Crystal record: K2Co3Ge5O14 (P-1)

The starting structure is that of K2Cu3Ge5O14 (P-1), with Cu replaced by Co.

Method
VASP relaxed the atoms and the lattice in PBE+U, with PBE PAW potentials (O, K_sv, Co, Ge_d), a 520 eV cutoff, Gaussian smearing of 0.05 eV, U = 3.32 eV on Co d and 4×3×3 k-points along the computed cell's own vectors. r2SCAN was run once at that geometry, with no U, from the same starting spins. The spins are collinear and spin–orbit coupling is left out, so no moment has an orbital part. An atom's moment is the part within a sphere round it, so the atoms' moments needn't add up to the cell's. In a test, such moments on V to Ni lay typically 0.2 to 0.4 μB from measured ordered moments. In a test, a search of spin orders like the one below ended with antiparallel spins for three in four known antiferromagnets, and with parallel ones for seven in eight ferromagnets.

Computing times, on virtual CPUs of a shared Intel Xeon server
Method | k-points | Work | Runs | Total CPU time
PBE+U (VASP) | 4×3×3 | 1 cell of 24 atoms, relaxed | 5 | 7.3 h
r2SCAN (VASP) | 4×3×3 | 1 cell of 24 atoms, fixed geometry | 1 | 2 h
A total includes any relaxation, mostly from another method's geometry, and further runs for band edges, spin states, other properties or references, whose cells and meshes can differ.

The PBE+U formation energy is against the pure elements, each relaxed by the same method but with no U on Co. It includes the fitted corrections of Wang et al. (2021) that the Materials Project uses: −0.687 eV for each O and −1.638 eV for each Co. In a test on known compounds, such values lay typically 0.05 eV per atom from measured enthalpies, and over 0.18 in one case of ten. It doesn't show whether the crystal is stable against other compounds.

Structure
The crystal is triclinic (P-1). Its 24-atom cell in fractional coordinates:
a, b, c = 6.151, 7.169, 7.945 Å; α, β, γ = 84.8°, 74.4°, 84°
O 0.9066 0.2619 0.4533
O 0.4369 0.8268 0.2201
O 0.2509 0.4954 0.243
O 0.2145 0.1613 0.1153
O 0.6075 0.8354 0.566
O 0.0565 0.1866 0.7775
O 0.3925 0.1646 0.434
O 0.0934 0.7381 0.5467
O 0.9435 0.8134 0.2225
O 0.7855 0.8387 0.8847
O 0.5631 0.1732 0.7799
O 0.7491 0.5046 0.757
O 0.6825 0.1154 0.0969
O 0.3175 0.8846 0.9031
K 0.721 0.4897 0.1581
K 0.279 0.5103 0.8419
Co 0.3537 0.0347 0.6704
Co 0 0 0
Co 0.6463 0.9653 0.3296
Ge 0.1713 0.7315 0.3096
Ge 0.8287 0.2685 0.6904
Ge 0.803 0.7437 0.6828
Ge 0.197 0.2563 0.3172
Ge 0.5 0 0

Spin moments in μB, in the same order of atoms:
PBE+U: 0.01 0.03 0.01 0.02 0.07 0.07 0.07 0.01 0.07 0.02 0.03 0.01 0.08 0.08 0.00 0.00 2.71 2.72 2.71 0.01 0.01 0.01 0.01 0.00
r2SCAN: 0.01 0.04 0.01 0.03 0.09 0.09 0.09 0.01 0.09 0.03 0.04 0.01 0.11 0.11 0.00 0.00 2.67 2.68 2.67 0.01 0.01 0.01 0.01 −0.01

Results
Net spin moment of the 24-atom cell: PBE+U gives 9.00 μB, r2SCAN gives 9.00 μB
Formation energy: PBE+U gives −1.946 eV/atom
Volume: PBE+U gives 13.95 Å³ per atom

In PBE+U the state given has parallel spins, and a gap at the computed k-points. Its spins started with sizes of 4 μB on Co. The crystal was first relaxed from a start with parallel spins, and two other patterns of signs were then tried at that geometry. The first state is the one given. The nearest other had antiparallel spins that don't cancel, with a net moment of 3.00 μB for this cell, and lay 5 meV per atom of Co above it. So small a difference leaves the true order open. The relaxation kept the symmetry of the atoms and their starting spins. Any distortions of under 0.02 Å were then averaged out.